Relaxed structures: Co2PdNi2

Films of Co2PdNi2 with (110) faces were cut to different thicknesses. Each has the bulk's composition, and bare surfaces. Indices refer to the conventional cell of the ordered crystal (I4/mmm). The in-plane lattice was held at the bulk's, and all atoms relaxed.

The (110) surface of Co2PdNi2 (I4/mmm), 3.6 Å film, spin-polarized, relaxed in r2SCAN:
10
Lattice="3.5976 0 0 -1.7988 8.9688 0 0 0 14.7918" pbc="T T F"
Pd 0 0 6.396
Co 1.799 1.903 6.582
Ni 0 3.606 6.599
Ni 1.799 5.363 6.599
Co 0 7.066 6.582
Co 0 1.903 8.21
Ni 1.799 3.606 8.193
Ni 0 5.363 8.193
Co 1.799 7.066 8.21
Pd 1.799 0 8.396

The (110) surface of Co2PdNi2 (I4/mmm), 3.6 Å film, spin-polarized, relaxed in PBEsol:
10
Lattice="3.5835 0 0 -1.7917 8.8351 0 0 0 14.7918" pbc="T T F"
Pd 0 0 6.4
Ni 0 3.577 6.576
Ni 1.792 5.258 6.576
Co 1.792 1.886 6.659
Co 0 6.949 6.659
Co 0 1.886 8.133
Co 1.792 6.949 8.133
Ni 1.792 3.577 8.216
Ni 0 5.258 8.216
Pd 1.792 0 8.392

The (110) surface of Co2PdNi2 (I4/mmm), 5.4 Å film, spin-polarized, relaxed in r2SCAN:
15
Lattice="3.5976 0 0 -1.7988 8.9688 0 0 0 16.5836" pbc="T T F"
Pd 0 0 6.307
Co 1.799 1.955 6.559
Ni 0 3.626 6.645
Ni 1.799 5.343 6.645
Co 0 7.013 6.559
Pd 1.799 0 8.292
Co 0 1.866 8.292
Ni 1.799 3.595 8.292
Ni 0 5.374 8.292
Co 1.799 7.103 8.292
Ni 0 3.626 9.939
Ni 1.799 5.343 9.939
Co 1.799 1.955 10.025
Co 0 7.013 10.025
Pd 0 0 10.276

The (110) surface of Co2PdNi2 (I4/mmm), 5.4 Å film, spin-polarized, relaxed in PBEsol:
15
Lattice="3.5835 0 0 -1.7917 8.8351 0 0 0 16.5836" pbc="T T F"
Pd 0 0 6.345
Co 1.792 1.934 6.59
Ni 0 3.555 6.627
Ni 1.792 5.28 6.627
Co 0 6.901 6.59
Pd 1.792 0 8.292
Co 0 1.854 8.292
Ni 1.792 3.537 8.292
Ni 0 5.298 8.292
Co 1.792 6.981 8.292
Co 1.792 1.934 9.993
Ni 0 3.555 9.957
Ni 1.792 5.28 9.957
Co 0 6.901 9.993
Pd 0 0 10.239

The (110) surface of Co2PdNi2 (I4/mmm), 7.2 Å film, spin-polarized, relaxed in r2SCAN:
20
Lattice="3.5976 0 0 -1.7988 8.9688 0 0 0 18.3753" pbc="T T F"
Pd 0 0 6.267
Co 1.799 1.982 6.542
Co 0 6.987 6.542
Ni 0 3.647 6.687
Ni 1.799 5.322 6.687
Pd 1.799 0 8.21
Co 0 1.889 8.265
Ni 1.799 3.576 8.342
Ni 0 5.392 8.342
Co 1.799 7.08 8.265
Ni 0 3.576 10.033
Ni 1.799 5.392 10.033
Co 1.799 1.889 10.111
Co 0 7.08 10.111
Pd 0 0 10.165
Ni 1.799 3.647 11.688
Ni 0 5.322 11.688
Co 0 1.982 11.833
Co 1.799 6.987 11.833
Pd 1.799 0 12.108

The (110) surface of Co2PdNi2 (I4/mmm), 7.2 Å film, spin-polarized, relaxed in PBEsol:
20
Lattice="3.5835 0 0 -1.7917 8.8351 0 0 0 18.3753" pbc="T T F"
Pd 0 0 6.303
Co 1.792 1.96 6.602
Co 0 6.875 6.602
Ni 0 3.598 6.677
Ni 1.792 5.237 6.677
Pd 1.792 0 8.218
Co 0 1.851 8.221
Co 1.792 6.984 8.221
Ni 1.792 3.518 8.353
Ni 0 5.317 8.353
Ni 0 3.518 10.022
Ni 1.792 5.317 10.022
Pd 0 0 10.157
Co 1.792 1.851 10.154
Co 0 6.984 10.154
Ni 1.792 3.598 11.698
Ni 0 5.237 11.698
Co 0 1.96 11.774
Co 1.792 6.875 11.774
Pd 1.792 0 12.072
